Relaxed structures: GaAl5P3Sb3

One point defect at a time was put into GaAl5P3Sb3: Al vacancy (next to 4 P); P-on-Al antisite (next to 4 P); Ga-on-P antisite (site 2 of 2). The perfect cell has 24 atoms. Its lattice was held, and the atoms relaxed.

A neutral Al vacancy (next to 4 P) in GaAl5P3Sb3 (Pmm2), 24-atom cell, spin-polarized, relaxed in r2SCAN:
{"group": "Amm2", "cell": {"a": 12.423, "b": 8.221, "c": 11.532}, "sites": [["Al", "2a", 0, 0, 0.4806], ["Al", "4c", 0.3085, 0, 0.515], ["Al", "4c", 0.3096, 0, 0.0118], ["Al", "8f", 0.1387, 0.2487, 0.7383], ["Ga", "4e", 0.5, 0.2495, 0.2623], ["P", "4c", 0.1464, 0, 0.623], ["P", "4c", 0.1607, 0, 0.1349], ["P", "4d", 0, 0.25, 0.3753], ["Sb", "2b", 0.5, 0, 0.1214], ["Sb", "2b", 0.5, 0, 0.6228], ["Sb", "8f", 0.3166, 0.248, 0.3721]]}

A neutral Al vacancy (next to 4 P) in GaAl5P3Sb3 (Pmm2), 24-atom cell, spin-polarized, relaxed in PBEsol (doubtful):
{"group": "Amm2", "cell": {"a": 12.394, "b": 8.203, "c": 11.486}, "sites": [["Al", "2a", 0, 0, 0.4807], ["Al", "4c", 0.3017, 0, 0.0168], ["Al", "4c", 0.3068, 0, 0.516], ["Al", "8f", 0.1364, 0.247, 0.237], ["Ga", "4e", 0.5, 0.2491, 0.2647], ["P", "4c", 0.1417, 0, 0.1249], ["P", "4c", 0.1449, 0, 0.6248], ["P", "4d", 0, 0.2458, 0.8787], ["Sb", "2b", 0.5, 0, 0.1203], ["Sb", "2b", 0.5, 0, 0.6225], ["Sb", "8f", 0.3148, 0.2495, 0.372]]}

A neutral P-on-Al antisite (next to 4 P) in GaAl5P3Sb3 (Pmm2), 24-atom cell, relaxed in r2SCAN:
{"group": "Amm2", "cell": {"a": 12.423, "b": 8.221, "c": 11.532}, "sites": [["Al", "2a", 0, 0, 0.4919], ["Al", "4c", 0.3096, 0, 0.0085], ["Al", "4c", 0.3107, 0, 0.5164], ["Al", "8f", 0.1447, 0.2483, 0.2395], ["Ga", "4e", 0.5, 0.2475, 0.2608], ["P", "2a", 0, 0, 0.9925], ["P", "4c", 0.1466, 0, 0.1228], ["P", "4c", 0.1481, 0, 0.6272], ["P", "4d", 0, 0.2336, 0.3721], ["Sb", "2b", 0.5, 0, 0.1214], ["Sb", "2b", 0.5, 0, 0.6267], ["Sb", "8f", 0.3175, 0.2462, 0.3735]]}

A neutral P-on-Al antisite (next to 4 P) in GaAl5P3Sb3 (Pmm2), 24-atom cell, relaxed in PBEsol:
{"group": "Amm2", "cell": {"a": 12.394, "b": 8.203, "c": 11.486}, "sites": [["Al", "2a", 0, 0, 0.4919], ["Al", "4c", 0.3084, 0, 0.0091], ["Al", "4c", 0.3099, 0, 0.5176], ["Al", "8f", 0.1434, 0.2477, 0.2389], ["Ga", "4e", 0.5, 0.2466, 0.2615], ["P", "2a", 0, 0, 0.99], ["P", "4c", 0.1449, 0, 0.1217], ["P", "4c", 0.1472, 0, 0.628], ["P", "4d", 0, 0.237, 0.3747], ["Sb", "2b", 0.5, 0, 0.1194], ["Sb", "2b", 0.5, 0, 0.6264], ["Sb", "8f", 0.3169, 0.2456, 0.3729]]}

A neutral Ga-on-P antisite (site 2 of 2) in GaAl5P3Sb3 (Pmm2), 24-atom cell, spin-polarized, relaxed in r2SCAN:
24
Lattice="-4.1107 0 -5.7659 4.1107 0 -5.7659 0 -12.4232 0" pbc="T T T"
Al -0.093 -10.637 -11.386
Al -0.008 -1.814 -11.391
Al 2.055 -0.067 -8.545
Al -2.055 -0.003 -8.498
Sb 0.012 -8.493 -7.189
Sb 0.006 -3.953 -7.192
P 0.017 -0.014 -7.186
Ga 0.01 -6.224 -5.919
Al 0.093 -10.637 -5.62
Al 0.008 -1.814 -5.625
Ga -2.055 -10.525 -4.366
P 2.055 -10.583 -4.272
Sb 2.055 -6.221 -4.312
Sb -2.055 -6.136 -4.331
P -2.055 -1.873 -4.345
P 2.055 -1.85 -4.296
Al -2.055 -8.434 -3.08
Al 2.055 -8.565 -3.024
Al 2.055 -3.873 -3.038
Al -2.055 -3.832 -3.045
Sb -0.012 -8.493 -1.423
Sb -0.006 -3.953 -1.427
P -0.017 -0.014 -1.42
Ga -0.01 -6.224 -0.153

A neutral Ga-on-P antisite (site 2 of 2) in GaAl5P3Sb3 (Pmm2), 24-atom cell, spin-polarized, relaxed in PBEsol:
24
Lattice="-4.1013 0 -5.7432 4.1013 0 -5.7432 0 -12.3942 0" pbc="T T T"
Al -0.094 -10.62 -11.335
Al -0.01 -1.802 -11.34
Al 2.051 -0.061 -8.519
Al -2.051 -0.004 -8.449
Sb 0.026 -8.483 -7.162
Sb 0.009 -3.943 -7.157
P 0.021 -0.014 -7.164
Ga 0.013 -6.216 -5.901
Al 0.094 -10.62 -5.592
Al 0.01 -1.802 -5.597
Ga -2.051 -10.509 -4.348
Sb 2.051 -6.209 -4.286
Sb -2.051 -6.105 -4.317
P -2.051 -1.862 -4.337
P 2.051 -1.837 -4.277
P 2.051 -10.566 -4.248
Al -2.051 -8.412 -3.097
Al 2.051 -8.55 -3.003
Al 2.051 -3.86 -3.029
Al -2.051 -3.811 -3.036
Sb -0.026 -8.483 -1.418
Sb -0.009 -3.943 -1.414
P -0.021 -0.014 -1.421
Ga -0.013 -6.216 -0.157
